Orthorhombic Pb8STe7 from first principles

The starting structure is that of Pb4SSe3 (P4/mmm), with half of the S replaced by Te and Se replaced by Te in one ordered arrangement.

How was it computed?
The geometry is from PBEsol (VASP, 500 eV cutoff) under symmetry constraints. Single-point runs followed with the hybrid HSE06@PBE (GPAW) and r2SCAN (VASP). Values from the machine-learned potential PET-OMAD-S follow a separate relaxation.

Computing times, on virtual CPUs of a shared server
Method | k-points | One run
PBEsol (VASP) | 7×3×2 | not given
r2SCAN (VASP) | 7×3×2 | not given
HSE06@PBE (GPAW) | 4×2×1 | 2.9 min on 6 CPUs
HSE06 (VASP) | 4×2×1 | not given
PET-OMAD-S | n/a | under 1 s on 1 CPU
One run is the wall time to compute the 16-atom cell from scratch, at fixed geometry with those k-points, plus any analysis of its bands, orbitals and charges, which differs between methods.

Spin-orbit coupling is left out of the properties listed below, though the crystal holds Pb and Te. The formation energy's elemental references include the S8 molecule.

What does the calculation predict?
Property | Method and value
Band gap (eV) | PBEsol gives 0.37, HSE06@PBE gives 0.71, r2SCAN gives 0.69
Formation energy (eV/atom) | PBEsol gives −0.378, PET-OMAD-S gives −0.379
Volume per atom (Å³) | PBEsol gives 32.45, PET-OMAD-S gives 32.53
Bulk modulus (GPa) | PET-OMAD-S gives 48

In PBEsol the gap is direct; the valence edge is mainly Te p and Pb s.

What is known of its stability?
At 0 K, PET-OMAD-S finds it unstable, with imaginary vibration at the zone centre (down to 31i cm⁻¹).

Where are the atoms?
Orthorhombic, Pmmm (No. 47), with a = 4.506 Å, b = 9.017 Å, c = 12.778 Å
S 1c (0, 0, 1/2)
Te 4v (1/2, 0.250, 0.2506), 1a (0, 0, 0), 1g (0, 1/2, 1/2), 1e (0, 1/2, 0)
Pb 2q (0, 0, 0.2620), 2o (1/2, 0.248, 0), 2p (1/2, 0.232, 1/2), 2r (0, 1/2, 0.2513)